Trigonal Cu3Mn from first principles

This crystal was modelled from Fe3Ni (R-3m) by replacing Fe by Cu, then replacing Ni by Mn.

How was it computed?
Structure relaxed by r2SCAN in a DFT program. Relaxed separately: the hybrid HSE06 and PBEsol.

Computing times, on virtual CPUs of a shared AMD EPYC server
Method | k-points | One run
r2SCAN | 17×17×17 | 1.7 min on 2 CPUs
PBEsol | 17×17×17 | 2.4 min on 1 CPU
r2SCAN (second run) | 17×17×17 | 80 s on 2 CPUs
HSE06 | 14×14×14 | 1.8 min on 16 CPUs
HSE12s | 14×14×14 | 70 s on 16 CPUs
PBEsol+DMFT (w2dynamics) | 16×16×16 | not given
One run is the wall time to compute the 4-atom cell from scratch, at fixed geometry with those k-points, plus any analysis of its bands, orbitals and charges, which differs between methods. DMFT's k-points and times are for primitive cells, which can have fewer atoms, and one run covers its bands and all the iterations of its loop.

A machine-learned potential finds that this structure, once disturbed, distorts and gains at least 14 meV per atom. r2SCAN tends to overstate a metal's moments. The formation energy's elemental references include antiferromagnetic fcc Mn. The Fermi velocity is from interpolated bands, which at times puts it 10 to 20% too low. HSE06 tends to make a metal's bands too wide and its moments too large, so a GGA is often nearer to measurement. The density of states is a broadened average over interpolated bands, and can be 20% or more from the value at the Fermi level itself. Bulk Cu3Mn was computed with parallel spins. At its relaxed geometry under PBEsol, the lower of two antiparallel starts ends about 45 meV per magnetic atom lower, so the moment, gap and stability given are not the ground state's. That test may not hold for r2SCAN, which finds much larger moments.

Where are the atoms?
The crystal is trigonal (R-3m). Its primitive cell in fractional coordinates:
a, b, c = 2.57, 4.797, 4.797 Å; α, β, γ = 116.88°, 79.71°, 79.71°
Cu 0 0.5 0
Cu 0 0 0.5
Cu 0.5 0.5 0.5
Mn 0.5 0 0

What does the calculation predict?
Property | r2SCAN | HSE06 | PBEsol
Formation energy (eV/atom) | 0.083 | 0.083 | 0.213
Spin moment per atom (μB) | 1.03 | 1.13 | 0.86
Volume per atom (Å³) | 12.40 | 13.26 | 11.79
Density of states at E_F (states/eV per atom) | 0.43 | 0.30 | 0.62
Highest phonon at Γ (cm⁻¹) | 269 | n/a | 277
Mean Fermi velocity (10⁵ m/s) | 5.0 | n/a | 3.8

It has no band gap in r2SCAN, and the states at the Fermi level are mainly Mn d, Cu s and Cu d. It has none in HSE06 or HSE12s either. Dynamical mean-field theory (PBEsol+DMFT in w2dynamics; U = 6 eV and J = 0.76 eV on Mn d) describes the paramagnet at 600 K. Such results depend on U and J. The paramagnet is a metal whose carriers scatter strongly off the large moments of Mn, so no mass enhancement is given. It has unscreened d moments of up to 3.5 μB.

What is known of its stability?
At 0 K, r2SCAN finds it unstable in this magnetic order. In r2SCAN it is unstable against its elements.